Relaxed structures from a DFT study of Ti on Y's site in Y2O3 (Ia-3)

They can include metastable forms and reference structures, such as a clean host or a free molecule. Learned potentials proposed many of the starting structures, and made any amorphous part.

A periodic cell (O48TiY31, charge -2, atomic moments summing to 0.8 μB), relaxed in r2SCAN:
80
Lattice="0 0 -10.6087 0 10.6087 0 10.6087 0 0" pbc="T T T"
Y 5.281 5.285 -10.606
Y 7.956 7.63 -10.579
Y 2.705 8.334 -10.58
Y 5.334 10.55 -10.587
Y 0.142 0.13 -10.509
Y 2.529 2.924 -10.469
O 3.864 1.31 -9.641
O 6.778 3.911 -9.576
O 1.505 6.738 -9.574
O 9.177 9.26 -9.561
O 4.404 8.985 -9.338
O 9.477 1.534 -9.236
O 0.929 3.981 -9.224
O 6.373 6.755 -9.223
O 6.687 1.03 -9.12
O 3.896 4.254 -9.118
O 9.242 6.39 -9.1
O 1.498 9.619 -9.05
Y 5.27 2.611 -8.325
Y 0.051 8.004 -8.303
Ti 2.623 0.547 -8.24
Y 8.315 0.003 -7.967
Y 2.282 5.31 -7.955
Y 7.62 5.29 -7.969
Y 0.127 2.564 -7.706
Y 5.264 7.977 -7.601
O 1.401 0.893 -6.752
O 4.167 1.425 -6.799
O 9.23 4.261 -6.808
O 3.917 6.287 -6.797
O 6.715 9.557 -6.825
O 6.334 3.761 -6.697
O 1.036 6.791 -6.68
O 9.571 9.099 -6.679
O 9.148 1.359 -6.355
O 1.491 3.904 -6.338
O 6.8 6.653 -6.339
O 3.978 9.046 -6.126
Y 2.663 2.262 -5.351
Y 5.274 10.583 -5.382
Y 7.983 2.98 -5.336
Y 5.3 5.271 -5.316
Y 10.598 5.286 -5.328
Y 2.671 7.576 -5.282
Y 7.953 8.289 -5.315
Y -0.001 10.575 -5.294
O 6.816 1.37 -4.281
O 3.808 3.885 -4.276
O 9.118 6.681 -4.26
O 1.485 9.196 -4.243
O 1.035 1.489 -3.964
O 3.935 1.032 -3.857
O 9.56 3.811 -3.938
O 4.277 6.723 -3.9
O 6.371 9.106 -3.932
O 6.687 4.246 -3.82
O 1.367 6.309 -3.777
O 9.236 9.544 -3.803
Y 5.302 2.625 -3.001
Y 0.017 7.961 -2.972
Y 7.628 0.002 -2.661
Y 8.289 5.307 -2.661
Y 2.324 10.596 -2.678
Y 3.004 5.252 -2.621
Y 0.003 2.659 -2.329
Y 5.309 7.943 -2.325
O 9.254 1.07 -1.497
O 1.359 4.261 -1.465
O 6.679 6.341 -1.49
O 3.953 9.566 -1.534
O 6.359 1.468 -1.398
O 4.273 3.781 -1.376
O 9.528 6.836 -1.386
O 1.066 9.143 -1.35
O 1.522 1.405 -1.171
O 9.104 3.954 -1.053
O 6.835 9.213 -1.069
O 3.803 6.673 -1.046
Y 7.942 2.311 -0.025
Y 10.602 5.368 -0.022

A periodic cell (O48TiY31, charge -2, atomic moments summing to 2.2 μB), relaxed in r2SCAN:
80
Lattice="0 0 -10.6087 0 10.6087 0 10.6087 0 0" pbc="T T T"
Y 5.283 5.293 -10.605
Y 7.956 7.622 -10.596
Y 2.668 8.345 -10.553
Y 5.325 10.583 -10.586
Y 0.134 0.087 -10.5
Y 2.591 2.948 -10.534
O 3.958 1.438 -9.742
O 6.794 3.926 -9.58
O 1.497 6.69 -9.577
O 9.137 9.241 -9.568
O 9.514 1.516 -9.226
O 0.97 3.913 -9.236
O 6.333 6.8 -9.233
O 4.259 9.159 -9.22
O 6.716 1.028 -9.115
O 3.908 4.275 -9.112
O 9.217 6.352 -9.126
O 1.387 9.511 -9.037
Y 5.281 2.604 -8.329
Y 0.017 7.966 -8.295
Ti 2.805 0.34 -8.234
Y 2.287 5.301 -7.963
Y 7.606 5.299 -7.965
Y 8.321 10.598 -7.962
Y 0.105 2.567 -7.667
Y 5.245 8.013 -7.604
O 1.395 0.936 -6.765
O 9.242 4.244 -6.823
O 3.913 6.315 -6.804
O 6.708 9.559 -6.813
O 4.274 1.473 -6.729
O 6.351 3.798 -6.696
O 1.031 6.775 -6.677
O 9.558 9.084 -6.672
O 9.143 1.361 -6.35
O 1.503 3.896 -6.347
O 6.786 6.672 -6.346
O 3.913 9.117 -6.182
Y 2.672 2.238 -5.369
Y 5.279 10.592 -5.366
Y 7.971 2.981 -5.335
Y 0.001 5.276 -5.322
Y 5.292 5.281 -5.324
Y 2.663 7.596 -5.303
Y 7.949 8.289 -5.307
Y 0.025 10.575 -5.32
O 6.814 1.377 -4.271
O 3.808 3.896 -4.277
O 9.119 6.669 -4.266
O 1.489 9.197 -4.238
O 1.04 1.477 -3.951
O 9.557 3.802 -3.94
O 4.267 6.751 -3.911
O 6.364 9.105 -3.925
O 3.937 1.03 -3.829
O 6.682 4.252 -3.825
O 1.367 6.317 -3.793
O 9.238 9.543 -3.805
Y 5.3 2.632 -3.001
Y 0.012 7.958 -2.979
Y 7.629 -0.001 -2.658
Y 8.292 5.298 -2.661
Y 2.322 10.596 -2.667
Y 3.001 5.274 -2.639
Y 0.003 2.639 -2.328
Y 5.301 7.95 -2.315
O 9.255 1.045 -1.483
O 1.363 4.26 -1.493
O 6.678 6.336 -1.497
O 3.945 9.558 -1.507
O 6.373 1.483 -1.4
O 4.256 3.8 -1.381
O 9.541 6.812 -1.39
O 1.057 9.135 -1.352
O 1.515 1.4 -1.148
O 9.108 3.933 -1.06
O 6.821 9.21 -1.068
O 3.803 6.684 -1.034
Y 7.955 2.302 -0.014
Y 10.602 5.331 -0.018

A periodic cell (O48TiY31, atomic moments summing to 0.9 μB), relaxed in r2SCAN:
80
Lattice="0 0 -10.6087 0 10.6087 0 10.6087 0 0" pbc="T T T"
Y 0.04 0.028 -10.578
Y 2.634 2.984 -10.591
Y 5.301 5.297 -10.606
Y 7.961 7.621 -10.602
Y 2.667 8.334 -10.575
Y 5.282 10.606 -10.573
O 6.791 3.925 -9.564
O 1.5 6.699 -9.56
O 9.155 9.243 -9.568
O 3.662 1.288 -9.43
O 9.558 1.502 -9.228
O 1.036 3.822 -9.235
O 6.336 6.809 -9.233
O 4.261 9.152 -9.214
O 6.672 1.048 -9.114
O 3.919 4.235 -9.11
O 9.234 6.367 -9.107
O 1.486 9.634 -9.04
Y 5.281 2.623 -8.28
Y 0.035 7.984 -8.299
Ti 3.03 -0.001 -7.959
Y 8.308 0 -7.959
Y 2.305 5.304 -7.959
Y 7.61 5.304 -7.959
Y 0.036 2.625 -7.618
Y 5.282 7.986 -7.638
O 1.486 0.976 -6.878
O 9.234 4.242 -6.811
O 3.919 6.375 -6.808
O 6.672 9.561 -6.803
O 4.262 1.457 -6.703
O 6.336 3.801 -6.685
O 1.036 6.787 -6.683
O 9.559 9.107 -6.69
O 3.661 9.322 -6.49
O 9.155 1.366 -6.35
O 1.499 3.91 -6.358
O 6.791 6.683 -6.353
Y 5.283 0.003 -5.344
Y 2.666 2.275 -5.343
Y 7.961 2.988 -5.316
Y 5.3 5.312 -5.312
Y 10.605 5.294 -5.309
Y 2.634 7.624 -5.327
Y 7.952 8.3 -5.307
Y 0.041 10.582 -5.339
O 6.785 1.368 -4.282
O 3.809 3.922 -4.271
O 9.117 6.682 -4.26
O 1.503 9.222 -4.246
O 1.043 1.484 -3.958
O 9.559 3.806 -3.93
O 4.25 6.814 -3.939
O 6.338 9.114 -3.931
O 3.924 1.03 -3.828
O 6.68 4.258 -3.82
O 1.376 6.348 -3.822
O 9.239 9.57 -3.824
Y 5.296 2.647 -3.008
Y 0.001 7.962 -2.991
Y 2.306 0.001 -2.654
Y 7.605 0 -2.654
Y 2.993 5.304 -2.655
Y 8.296 5.304 -2.655
Y 0.001 2.648 -2.319
Y 5.296 7.962 -2.301
O 9.239 1.039 -1.485
O 1.376 4.261 -1.487
O 6.68 6.351 -1.49
O 3.924 9.58 -1.481
O 6.337 1.495 -1.378
O 4.25 3.795 -1.37
O 9.559 6.803 -1.379
O 1.043 9.125 -1.351
O 1.503 1.388 -1.063
O 9.117 3.927 -1.049
O 3.809 6.687 -1.038
O 6.784 9.24 -1.026
Y 7.953 2.309 -0.002
Y 10.605 5.315 0.001

A periodic cell (O48TiY31, charge -1, atomic moments summing to 1.5 μB), relaxed in r2SCAN:
80
Lattice="0 0 -10.6087 0 10.6087 0 10.6087 0 0" pbc="T T T"
Y 7.998 2.257 -10.579
Y 0.023 5.283 -10.605
Y 5.32 5.324 -10.593
Ti 0.004 10.605 -10.602
O 9.208 9.285 -9.652
O 6.827 3.928 -9.552
O 1.502 6.686 -9.571
O 3.816 1.387 -9.49
O 9.63 1.413 -9.252
O 1.057 3.803 -9.239
O 6.383 6.826 -9.226
O 4.236 9.125 -9.245
O 1.331 9.627 -9.184
O 6.691 1.032 -9.122
O 3.939 4.25 -9.123
O 9.246 6.368 -9.12
Y 5.322 2.647 -8.297
Y 0.026 7.985 -8.339
Y 2.314 5.287 -7.966
Y 7.629 5.31 -7.952
Y 2.979 10.607 -7.971
Y 8.341 10.594 -7.995
Y 0.02 2.624 -7.638
Y 5.296 7.956 -7.627
O 1.381 1.028 -6.773
O 9.243 4.25 -6.801
O 3.93 6.333 -6.794
O 6.705 9.539 -6.83
O 4.27 1.489 -6.687
O 6.361 3.806 -6.674
O 1.049 6.799 -6.686
O 9.587 9.111 -6.7
O 9.122 1.366 -6.359
O 1.5 3.914 -6.35
O 3.808 9.216 -6.363
O 6.796 6.671 -6.34
Y 2.657 2.282 -5.294
Y 7.953 2.98 -5.288
Y 0.01 5.292 -5.296
Y 5.309 5.278 -5.286
Y 2.652 7.616 -5.289
Y 7.966 8.292 -5.318
Y 0.017 10.601 -5.283
Y 5.321 10.592 -5.327
O 6.798 1.358 -4.252
O 3.803 3.901 -4.252
O 9.124 6.679 -4.254
O 1.509 9.241 -4.226
O 3.917 0.967 -3.909
O 1.037 1.492 -3.878
O 9.568 3.789 -3.91
O 4.265 6.78 -3.925
O 6.367 9.091 -3.933
O 6.675 4.238 -3.791
O 1.379 6.349 -3.795
O 9.236 9.56 -3.819
Y 0.016 7.984 -2.967
Y 5.221 2.568 -2.935
Y 3.009 5.294 -2.639
Y 8.304 5.284 -2.649
Y 7.633 10.593 -2.63
Y 2.327 0.09 -2.537
Y 5.306 7.944 -2.306
Y 10.577 2.603 -2.249
O 1.391 4.212 -1.5
O 6.71 6.359 -1.485
O 3.904 9.497 -1.515
O 9.261 0.952 -1.407
O 6.431 1.505 -1.378
O 4.323 3.909 -1.373
O 9.585 6.778 -1.377
O 0.979 9.195 -1.323
O 9.121 3.906 -1.024
O 3.807 6.69 -1.031
O 6.77 9.235 -1.044
O 1.274 1.303 -0.841
Y 5.228 0.071 -0.075
Y 2.711 2.916 -0.07
Y 7.986 7.646 -0.017
Y 2.622 8.329 -0.014

A periodic cell (O48TiY31, charge -3, atomic moments summing to 0.8 μB), relaxed in r2SCAN:
80
Lattice="0 0 -10.6087 0 10.6087 0 10.6087 0 0" pbc="T T T"
Ti 10.603 0 -10.604
Y 10.548 5.192 -10.556
Y 8.062 2.307 -10.507
O 6.711 3.918 -9.621
O 1.484 6.677 -9.576
O 9.193 9.246 -9.633
O 3.809 1.384 -9.525
O 9.721 1.283 -9.272
O 6.378 6.808 -9.256
O 4.234 9.121 -9.266
O 1.13 3.785 -9.247
O 1.331 9.616 -9.203
O 6.701 1.042 -9.128
O 3.932 4.268 -9.141
O 9.233 6.423 -9.106
Y 5.306 2.653 -8.32
Y 0.019 7.993 -8.336
Y 2.945 0.015 -7.994
Y 7.684 5.202 -8.017
Y 2.322 5.293 -7.987
Y 8.337 10.571 -8.011
Y 10.541 2.697 -7.704
Y 5.313 7.936 -7.656
O 6.69 9.527 -6.85
O 1.345 1.046 -6.79
O 3.941 6.335 -6.811
O 4.241 1.484 -6.726
O 6.364 3.774 -6.693
O 9.237 4.299 -6.683
O 1.073 6.833 -6.696
O 9.572 9.129 -6.688
O 9.072 1.395 -6.456
O 1.49 3.944 -6.379
O 6.812 6.654 -6.365
O 3.795 9.217 -6.406
Y 5.298 10.601 -5.356
Y 2.639 2.296 -5.344
Y 0.02 5.329 -5.296
Y 5.339 5.265 -5.32
Y 2.653 7.647 -5.3
Y 7.963 8.281 -5.328
Y 10.539 0.096 -5.232
Y 8.02 2.945 -5.202
O 6.682 1.373 -4.304
O 3.796 3.913 -4.279
O 9.13 6.705 -4.259
O 1.49 9.265 -4.238
O 6.358 9.117 -3.966
O 3.898 0.97 -3.939
O 1.113 1.532 -3.895
O 9.631 3.914 -3.904
O 4.277 6.791 -3.95
O 6.687 4.254 -3.798
O 1.395 6.397 -3.8
O 9.221 9.499 -3.814
Y 5.214 2.57 -2.958
Y 0.011 7.997 -2.96
Y 7.694 0.09 -2.693
Y 2.983 5.301 -2.655
Y 8.311 5.309 -2.663
Y 2.334 0.096 -2.565
Y 10.495 2.542 -2.329
Y 5.321 7.974 -2.333
O 1.364 4.208 -1.522
O 6.692 6.382 -1.509
O 3.91 9.503 -1.527
O 6.459 1.548 -1.396
O 4.288 3.917 -1.406
O 9.575 6.772 -1.368
O 9.275 0.888 -1.298
O 0.991 9.194 -1.325
O 9.084 3.884 -1.113
O 3.79 6.704 -1.064
O 6.785 9.261 -1.072
O 1.296 1.3 -0.91
Y 5.26 0.093 -0.111
Y 2.68 2.921 -0.102
Y 5.299 5.327 -0.016
Y 7.982 7.663 -0.029
Y 2.617 8.318 -0.028

A periodic cell (O48TiY31, charge -3, atomic moments summing to 2.6 μB), relaxed in r2SCAN:
80
Lattice="0 0 -10.6087 0 10.6087 0 10.6087 0 0" pbc="T T T"
Ti 10.605 0.002 -10.606
Y 10.549 5.193 -10.557
Y 8.062 2.306 -10.508
O 6.712 3.918 -9.621
O 1.484 6.677 -9.576
O 9.191 9.245 -9.631
O 3.81 1.384 -9.524
O 9.719 1.286 -9.271
O 6.377 6.808 -9.255
O 4.235 9.122 -9.266
O 1.131 3.786 -9.247
O 1.333 9.614 -9.2
O 6.7 1.042 -9.128
O 3.933 4.268 -9.141
O 9.233 6.421 -9.106
Y 5.307 2.652 -8.32
Y 0.018 7.993 -8.337
Y 2.945 0.014 -7.993
Y 7.682 5.203 -8.017
Y 2.322 5.294 -7.987
Y 8.338 10.572 -8.011
Y 10.542 2.696 -7.703
Y 5.313 7.937 -7.655
O 6.69 9.527 -6.85
O 1.345 1.047 -6.789
O 3.941 6.335 -6.811
O 4.242 1.485 -6.725
O 6.364 3.774 -6.693
O 9.237 4.299 -6.684
O 1.072 6.833 -6.696
O 9.572 9.129 -6.688
O 9.073 1.394 -6.454
O 1.49 3.944 -6.378
O 6.812 6.654 -6.366
O 3.795 9.217 -6.405
Y 5.298 10.601 -5.355
Y 2.639 2.296 -5.343
Y 0.02 5.329 -5.296
Y 5.338 5.266 -5.319
Y 2.652 7.646 -5.301
Y 7.963 8.282 -5.328
Y 10.54 0.094 -5.233
Y 8.02 2.945 -5.203
O 6.682 1.373 -4.304
O 3.796 3.913 -4.279
O 9.129 6.705 -4.259
O 1.49 9.265 -4.238
O 6.357 9.117 -3.966
O 3.898 0.97 -3.938
O 1.112 1.532 -3.896
O 9.631 3.914 -3.904
O 4.277 6.791 -3.95
O 6.686 4.253 -3.798
O 1.395 6.396 -3.8
O 9.221 9.499 -3.815
Y 5.214 2.571 -2.959
Y 0.011 7.997 -2.96
Y 7.693 0.089 -2.692
Y 2.983 5.301 -2.655
Y 8.311 5.309 -2.663
Y 2.333 0.094 -2.565
Y 10.497 2.542 -2.328
Y 5.321 7.974 -2.332
O 1.364 4.21 -1.522
O 6.692 6.382 -1.51
O 3.91 9.504 -1.527
O 6.457 1.547 -1.396
O 4.288 3.917 -1.406
O 9.575 6.771 -1.368
O 9.273 0.89 -1.302
O 0.993 9.19 -1.327
O 9.084 3.885 -1.113
O 3.791 6.704 -1.064
O 6.784 9.26 -1.072
O 1.299 1.303 -0.911
Y 5.26 0.091 -0.109
Y 2.68 2.922 -0.101
Y 5.299 5.327 -0.016
Y 7.982 7.663 -0.029
Y 2.616 8.318 -0.027

A periodic cell (O96TiY63, charge +1), relaxed in r2SCAN:
160
Lattice="-10.6087 -10.6087 0 -10.6087 0 -10.6087 0 -10.6087 -10.6087" pbc="T T T"
O -11.952 -11.89 -20.368
O -14.857 -14.402 -19.849
O -17.301 -16.96 -19.725
Y -13.599 -15.898 -18.566
Y -12.869 -10.635 -18.6
Y -15.915 -13.258 -18.224
Y -10.574 -7.966 -18.23
O -17.295 -14.864 -17.401
O -14.516 -11.646 -17.429
O -9.226 -9.571 -17.393
O -16.961 -19.725 -17.301
O -14.865 -17.401 -17.295
O -11.646 -12.102 -17.341
O -19.725 -17.301 -16.96
O -14.424 -14.531 -16.961
O -12.105 -9.235 -17.025
Y -13.259 -18.223 -15.915
Y -15.914 -15.914 -15.914
Y -18.567 -13.598 -15.898
Y -13.262 -12.917 -15.925
Y -10.609 -10.608 -15.912
Y -7.949 -8.301 -15.902
O -14.403 -19.849 -14.856
O -17.401 -17.294 -14.864
O -12.109 -14.542 -14.872
O -9.125 -11.986 -14.873
O -14.416 -9.235 -14.874
O -11.646 -17.429 -14.516
O -16.961 -14.423 -14.531
O -14.873 -12.109 -14.542
O -9.571 -9.119 -14.536
O -11.652 -6.803 -14.542
O -14.532 -16.961 -14.424
O -19.849 -14.856 -14.402
O -9.235 -14.874 -14.416
O -11.992 -11.653 -14.439
O -6.676 -9.565 -14.414
Y -15.899 -18.566 -13.598
Y -10.614 -13.263 -13.608
Y -18.224 -15.914 -13.258
Y -12.918 -15.925 -13.262
Y -13.608 -10.613 -13.263
Y -8.304 -10.609 -13.259
Y -12.917 -5.314 -13.267
Y -2.984 -10.642 -13.249
Y -10.635 -18.6 -12.869
Y -15.926 -13.262 -12.917
Y -5.315 -13.267 -12.916
Y -10.608 -7.957 -12.913
O -9.236 -17.024 -12.105
O -14.542 -14.872 -12.109
O -17.341 -11.645 -12.102
O -6.681 -11.646 -12.098
O -11.989 -9.568 -12.104
O -9.231 -6.344 -12.092
O -11.653 -14.439 -11.991
O -9.569 -12.104 -11.989
O -14.873 -9.125 -11.986
O -4.195 -9.111 -11.981
O -6.343 -6.8 -11.982
O -11.647 -3.824 -11.99
O -11.89 -20.371 -11.948
O -20.366 -11.952 -11.892
O -6.804 -14.541 -11.651
O -14.439 -11.991 -11.653
O -12.102 -17.342 -11.646
O -17.43 -14.516 -11.646
O -3.825 -11.99 -11.646
O -9.112 -9.228 -11.648
O -12.098 -6.681 -11.646
Ti -10.606 -21.207 -10.602
Y -7.967 -18.231 -10.574
Y -10.609 -15.912 -10.609
Y -13.263 -13.608 -10.613
Y -18.603 -12.868 -10.635
Y -7.958 -12.913 -10.607
Y -15.913 -10.609 -10.608
Y -10.609 -10.608 -10.608
Y -5.305 -10.609 -10.609
Y -13.259 -8.303 -10.609
Y -2.618 -8.349 -10.586
Y -7.954 -7.608 -10.604
Y -10.609 -5.304 -10.609
Y -5.305 -5.303 -10.608
Y -13.248 -2.983 -10.641
O -9.119 -14.536 -9.571
O -12.105 -11.989 -9.568
O -17.393 -9.226 -9.572
O -6.777 -9.225 -9.564
O -14.414 -6.675 -9.566
O -3.788 -6.7 -9.572
O -9.116 -3.873 -9.57
O -0.837 -9.272 -9.332
O -9.331 -0.841 -9.27
O -9.572 -17.393 -9.226
O -14.874 -14.416 -9.235
O -17.024 -12.104 -9.236
O -6.344 -12.092 -9.231
O -11.648 -9.112 -9.228
O -9.564 -6.777 -9.225
O -11.986 -14.873 -9.125
O -9.228 -11.648 -9.112
O -14.537 -9.57 -9.119
O -3.873 -9.57 -9.116
O -6.675 -6.344 -9.108
O -11.981 -4.195 -9.112
Y -10.61 -13.259 -8.304
Y -5.292 -7.955 -8.3
Y -15.903 -7.949 -8.301
Y -10.586 -2.616 -8.35
Y -18.232 -10.574 -7.968
Y -12.914 -10.607 -7.957
Y -7.609 -10.603 -7.953
Y -8.3 -5.291 -7.955
Y -2.994 -5.301 -7.959
Y -8.301 -15.902 -7.949
Y -10.604 -7.953 -7.608
Y -5.32 -2.65 -7.619
O -14.542 -11.651 -6.803
O -9.226 -9.564 -6.777
O -1.368 -6.359 -6.815
O -11.983 -6.343 -6.801
O -6.686 -4.255 -6.793
O -9.566 -14.414 -6.675
O -11.647 -12.098 -6.681
O -6.345 -9.108 -6.675
O -4.256 -6.793 -6.686
O -9.572 -3.787 -6.7
O -3.817 -3.922 -6.353
O -6.815 -1.367 -6.36
O -6.801 -11.982 -6.343
O -12.092 -9.231 -6.343
O -9.109 -6.675 -6.344
Y -13.268 -12.917 -5.314
Y -10.609 -10.609 -5.304
Y -5.305 -10.608 -5.304
Y -7.955 -8.3 -5.29
Y -2.651 -7.618 -5.319
Y -10.609 -5.304 -5.304
Y -5.304 -5.303 -5.303
Y -0.001 -5.303 -5.303
Y -7.959 -2.993 -5.302
Y -5.304 0 -5.304
O -6.794 -6.686 -4.255
O -1.493 -3.916 -4.256
O -9.112 -11.981 -4.197
O -9.571 -9.116 -3.873
O -6.354 -3.816 -3.922
O -4.257 -1.492 -3.917
O -11.991 -11.645 -3.823
O -6.701 -9.571 -3.788
O -3.922 -6.353 -3.817
Y -10.641 -13.247 -2.982
Y -5.302 -7.959 -2.993
Y -7.619 -5.319 -2.651
Y -8.351 -10.587 -2.616
O -3.917 -4.256 -1.493
O -6.361 -6.814 -1.367
O -9.273 -9.33 -0.838
Y -5.304 -5.303 0

A periodic cell (O96TiY63, charge -1, atomic moments summing to 1.7 μB), relaxed in r2SCAN:
160
Lattice="-10.6087 -10.6087 0 -10.6087 0 -10.6087 0 -10.6087 -10.6087" pbc="T T T"
O -12.083 -11.98 -20.188
O -14.866 -14.413 -19.842
O -17.289 -16.955 -19.717
Y -13.601 -15.908 -18.573
Y -12.878 -10.612 -18.605
Y -10.606 -7.982 -18.252
Y -15.909 -13.258 -18.22
O -17.289 -14.868 -17.402
O -14.531 -11.652 -17.41
O -9.226 -9.565 -17.386
O -16.955 -19.718 -17.29
O -14.868 -17.402 -17.29
O -11.64 -12.102 -17.287
O -19.718 -17.29 -16.954
O -14.415 -14.533 -16.959
O -12.093 -9.232 -16.951
Y -13.259 -18.22 -15.91
Y -15.909 -15.91 -15.911
Y -18.572 -13.601 -15.908
Y -13.258 -12.908 -15.922
Y -10.608 -10.607 -15.915
Y -7.955 -8.3 -15.913
O -14.412 -19.842 -14.866
O -17.401 -17.29 -14.869
O -12.1 -14.533 -14.872
O -9.114 -11.99 -14.866
O -14.419 -9.233 -14.869
O -11.653 -17.409 -14.532
O -16.957 -14.417 -14.534
O -14.869 -12.101 -14.535
O -9.562 -9.116 -14.528
O -11.649 -6.801 -14.535
O -14.533 -16.959 -14.416
O -19.841 -14.868 -14.414
O -9.233 -14.87 -14.418
O -11.987 -11.652 -14.417
O -6.683 -9.57 -14.418
Y -15.908 -18.574 -13.602
Y -10.611 -13.261 -13.607
Y -18.219 -15.91 -13.259
Y -12.91 -15.917 -13.261
Y -13.606 -10.611 -13.262
Y -8.303 -10.61 -13.26
Y -12.918 -5.307 -13.264
Y -2.967 -10.617 -13.233
Y -10.617 -18.603 -12.881
Y -15.918 -13.259 -12.912
Y -5.306 -13.262 -12.918
Y -10.607 -7.958 -12.915
O -11.982 -20.181 -12.082
O -9.231 -16.956 -12.095
O -14.533 -14.871 -12.101
O -6.692 -11.655 -12.102
O -17.282 -11.644 -12.101
O -11.985 -9.571 -12.103
O -9.229 -6.353 -12.103
O -11.65 -14.416 -11.988
O -20.166 -12.1 -11.983
O -9.57 -12.103 -11.986
O -14.865 -9.115 -11.989
O -4.265 -9.124 -11.987
O -6.348 -6.801 -11.985
O -11.654 -3.837 -11.993
O -17.405 -14.535 -11.654
O -14.415 -11.988 -11.652
O -3.835 -11.993 -11.65
O -12.101 -6.691 -11.654
O -12.103 -17.283 -11.645
O -6.801 -14.535 -11.648
O -9.115 -9.233 -11.648
Y -7.984 -18.25 -10.602
Y -10.607 -15.916 -10.609
Y -13.26 -13.607 -10.61
Y -18.598 -12.892 -10.615
Y -7.959 -12.914 -10.607
Y -15.913 -10.61 -10.607
Y -10.609 -10.609 -10.609
Y -5.305 -10.609 -10.611
Y -13.259 -8.304 -10.611
Y -2.619 -8.327 -10.603
Y -7.957 -7.611 -10.608
Y -10.61 -5.303 -10.609
Y -5.304 -5.305 -10.609
Y -13.233 -2.969 -10.616
O -9.116 -14.528 -9.563
O -12.102 -11.986 -9.569
O -17.384 -9.226 -9.567
O -6.803 -9.23 -9.566
O -14.416 -6.684 -9.569
O -3.812 -6.684 -9.563
O -9.114 -3.936 -9.571
O -9.564 -17.384 -9.225
O -14.87 -14.418 -9.232
O -16.952 -12.095 -9.23
O -6.353 -12.103 -9.229
O -11.647 -9.116 -9.232
O -1.05 -9.121 -9.236
O -9.567 -6.802 -9.23
O -11.988 -14.866 -9.114
O -9.233 -11.648 -9.115
O -14.526 -9.564 -9.116
O -3.935 -9.574 -9.116
O -6.685 -6.347 -9.117
O -11.986 -4.262 -9.122
O -9.238 -1.035 -9.138
Y -10.61 -13.26 -8.302
Y -15.912 -7.957 -8.3
Y -5.3 -7.96 -8.306
Y -10.6 -2.616 -8.336
Y -8.3 -15.913 -7.954
Y -18.251 -10.603 -7.985
Y -12.915 -10.608 -7.958
Y -7.612 -10.607 -7.955
Y -8.308 -5.302 -7.957
Y -2.998 -5.308 -7.958
Y -10.607 -7.958 -7.61
Y -5.309 -2.645 -7.615
O -14.534 -11.649 -6.8
O -9.231 -9.567 -6.8
O -1.377 -6.351 -6.804
O -11.984 -6.348 -6.8
O -6.684 -4.26 -6.801
O -9.569 -14.417 -6.683
O -11.655 -12.103 -6.69
O -6.349 -9.117 -6.683
O -4.261 -6.802 -6.683
O -9.564 -3.809 -6.686
O -12.104 -9.229 -6.352
O -6.806 -1.377 -6.352
O -6.799 -11.985 -6.348
O -9.117 -6.686 -6.345
O -3.817 -3.929 -6.349
Y -13.263 -12.919 -5.305
Y -10.61 -10.611 -5.303
Y -5.305 -10.609 -5.304
Y -7.96 -8.31 -5.296
Y -2.646 -7.618 -5.309
Y -10.609 -5.305 -5.304
Y -5.308 -5.309 -5.307
Y 0 -5.305 -5.305
Y -7.958 -2.999 -5.307
Y -5.305 -0.001 -5.305
O -9.125 -11.987 -4.266
O -6.803 -6.685 -4.259
O -1.5 -3.929 -4.264
O -9.577 -9.117 -3.929
O -6.35 -3.817 -3.927
O -4.263 -1.501 -3.928
O -11.992 -11.654 -3.833
O -6.687 -9.566 -3.807
O -3.929 -6.351 -3.816
Y -10.612 -13.237 -2.966
Y -5.308 -7.961 -2.998
Y -8.34 -10.607 -2.611
Y -7.617 -5.31 -2.645
O -3.929 -4.263 -1.502
O -6.352 -6.806 -1.376
O -9.136 -9.24 -1.027
Y -5.304 -5.305 0
Ti -0.005 -0.006 -0.005
